Relaxed structures: BaZnPH

In BaZnPH, every P atom was replaced by As or Sb. Each began in the structure of BaZnPH, and the atoms and the lattice relaxed within its symmetry.

BaZnPH (P3m1), relaxed in PBEsol (Quantum ESPRESSO):
{"group": "P3m1", "cell": {"a": 4.188, "c": 4.915}, "sites": [["Ba", "1a", 0, 0, 0.0031], ["H", "1b", "1/3", "2/3", 0.1162], ["P", "1c", "2/3", "1/3", 0.5431], ["Zn", "1b", "1/3", "2/3", 0.4681]]}

BaZnPH (P3m1), relaxed in rSCAN (GPAW):
{"group": "P3m1", "cell": {"a": 4.223, "c": 5.054}, "sites": [["Ba", "1a", 0, 0, 0.0002], ["H", "1b", "1/3", "2/3", 0.1234], ["P", "1c", "2/3", "1/3", 0.5433], ["Zn", "1b", "1/3", "2/3", 0.4637]]}

BaZnPH (P3m1), relaxed in HSE06 (VASP):
{"group": "P3m1", "cell": {"a": 4.236, "c": 5.022}, "sites": [["Ba", "1a", 0, 0, 0.0018], ["H", "1b", "1/3", "2/3", 0.1167], ["P", "1c", "2/3", "1/3", 0.5467], ["Zn", "1b", "1/3", "2/3", 0.4652]]}

BaZnPH (P3m1), relaxed in AM05 (SIESTA):
{"group": "P3m1", "cell": {"a": 4.228, "c": 4.922}, "sites": [["Ba", "1a", 0, 0, 0.0042], ["H", "1b", "1/3", "2/3", 0.1141], ["P", "1c", "2/3", "1/3", 0.546], ["Zn", "1b", "1/3", "2/3", 0.4662]]}

BaZnAsH (P3m1), relaxed in PBEsol (Quantum ESPRESSO):
{"group": "P3m1", "cell": {"a": 4.304, "c": 4.948}, "sites": [["As", "1c", "2/3", "1/3", 0.5509], ["Ba", "1a", 0, 0, 0.0078], ["H", "1b", "1/3", "2/3", 0.1122], ["Zn", "1b", "1/3", "2/3", 0.4596]]}

BaZnAsH (P3m1), relaxed in rSCAN (GPAW):
{"group": "P3m1", "cell": {"a": 4.334, "c": 5.094}, "sites": [["As", "1c", "2/3", "1/3", 0.549], ["Ba", "1a", 0, 0, 0.0049], ["H", "1b", "1/3", "2/3", 0.1204], ["Zn", "1b", "1/3", "2/3", 0.4562]]}

BaZnAsH (P3m1), relaxed in HSE06 (VASP):
{"group": "P3m1", "cell": {"a": 4.344, "c": 5.066}, "sites": [["As", "1c", "2/3", "1/3", 0.5517], ["Ba", "1a", 0, 0, 0.0062], ["H", "1b", "1/3", "2/3", 0.1144], ["Zn", "1b", "1/3", "2/3", 0.4582]]}

BaZnAsH (P3m1), relaxed in AM05 (SIESTA):
{"group": "P3m1", "cell": {"a": 4.35, "c": 4.944}, "sites": [["As", "1c", "2/3", "1/3", 0.5536], ["Ba", "1a", 0, 0, 0.0086], ["H", "1b", "1/3", "2/3", 0.11], ["Zn", "1b", "1/3", "2/3", 0.4583]]}

BaZnSbH (P3m1), relaxed in PBEsol (Quantum ESPRESSO):
{"group": "P3m1", "cell": {"a": 4.516, "c": 5.076}, "sites": [["Ba", "1a", 0, 0, 0.0225], ["H", "1b", "1/3", "2/3", 0.1069], ["Sb", "1c", "2/3", "1/3", 0.558], ["Zn", "1b", "1/3", "2/3", 0.4432]]}

BaZnSbH (P3m1), relaxed in HSE06 (VASP):
{"group": "P3m1", "cell": {"a": 4.567, "c": 5.219}, "sites": [["Ba", "1a", 0, 0, 0.0206], ["H", "1b", "1/3", "2/3", 0.1109], ["Sb", "1c", "2/3", "1/3", 0.5568], ["Zn", "1b", "1/3", "2/3", 0.4422]]}

BaZnSbH (P3m1), relaxed in AM05 (SIESTA):
{"group": "P3m1", "cell": {"a": 4.564, "c": 5.064}, "sites": [["Ba", "1a", 0, 0, 0.0224], ["H", "1b", "1/3", "2/3", 0.1051], ["Sb", "1c", "2/3", "1/3", 0.5603], ["Zn", "1b", "1/3", "2/3", 0.4428]]}

BaZnAsH (P3m1), held on the lattice of BaZnPH, relaxed in r2SCAN (VASP):
{"group": "P3m1", "cell": {"a": 4.223, "c": 5.039}, "sites": [["As", "1c", "2/3", "1/3", 0.5491], ["Ba", "1a", 0, 0, 0.0055], ["H", "1b", "1/3", "2/3", 0.1179], ["Zn", "1b", "1/3", "2/3", 0.4579]]}

BaZnAsH (P3m1), held on the lattice of BaZnPH, relaxed in PBEsol (Quantum ESPRESSO):
{"group": "P3m1", "cell": {"a": 4.188, "c": 4.915}, "sites": [["As", "1c", "2/3", "1/3", 0.55], ["Ba", "1a", 0, 0, 0.0079], ["H", "1b", "1/3", "2/3", 0.1117], ["Zn", "1b", "1/3", "2/3", 0.4609]]}

BaZnAsH (P3m1), held on the lattice of BaZnPH, relaxed in HSE06 (VASP):
{"group": "P3m1", "cell": {"a": 4.236, "c": 5.021}, "sites": [["As", "1c", "2/3", "1/3", 0.551], ["Ba", "1a", 0, 0, 0.0069], ["H", "1b", "1/3", "2/3", 0.1131], ["Zn", "1b", "1/3", "2/3", 0.4594]]}

BaZnAsH (P3m1), held on the lattice of BaZnPH, relaxed in AM05 (SIESTA):
{"group": "P3m1", "cell": {"a": 4.228, "c": 4.921}, "sites": [["As", "1c", "2/3", "1/3", 0.5533], ["Ba", "1a", 0, 0, 0.0091], ["H", "1b", "1/3", "2/3", 0.1093], ["Zn", "1b", "1/3", "2/3", 0.4588]]}
